Crystal record: Pt8Ge3Si5 (Cm)

Pt8Ge3Si5 was modelled from Ni8Ge3Si5 (Cm; itself made from NiSi by substitution) by replacing Ni by Pt.

Structure relaxed by PBEsol in the program VASP. Relaxed separately: the machine-learned potential PET-OMat-S.

Computing times, on virtual CPUs of a shared server
Method | k-points | One run
PBEsol (VASP) | 5×5×6 | 2 min on 8 CPUs
r2SCAN (VASP) | 5×5×6 | 2.9 min on 16 CPUs
PET-OMat-S | n/a | under 1 s on 1 CPU
One run is the wall time to compute the 16-atom cell from scratch, at fixed geometry with those k-points, plus any analysis of its bands, orbitals and charges, which differs between methods.

The density of states is a broadened average over interpolated bands, and can be 20% or more from the value at the Fermi level itself.

data_Pt8Ge3Si5
_symmetry_space_group_name_H-M 'Cm'
_symmetry_Int_Tables_number 8
_cell_length_a 11.992
_cell_length_b 7.281
_cell_length_c 5.641
_cell_angle_alpha 90
_cell_angle_beta 90.05
_cell_angle_gamma 90
loop_
_atom_site_label
_atom_site_fract_x
_atom_site_fract_y
_atom_site_fract_z
Si1 0.083 0.2508 0.1813
Si2 0.6672 0 0.8188
Si3 0.418 0.2504 0.6818
Pt1 0.5285 0 0.5073
Pt2 0.216 0.2534 0.5002
Pt3 0.4763 0 0.0016
Pt4 0.2806 0.2577 0.9934
Pt5 0.0261 0 0.5003
Pt6 0.9746 0 0.9998
Ge1 0.8313 0 0.3197
Ge2 0.1699 0 0.8197
Ge3 0.3307 0 0.3194

At 0 K, PET-OMat-S finds it unstable, with imaginary vibration at the zone centre (down to 31i cm⁻¹).

Formation energy (eV/atom): PBEsol gives −0.642, PET-OMat-S gives −0.578
Volume per atom (Å³): PBEsol gives 15.39, PET-OMat-S gives 15.89
Density of states within 0.4 eV of E_F (states/eV per atom): PBEsol gives 0.25

It has no band gap in PBEsol.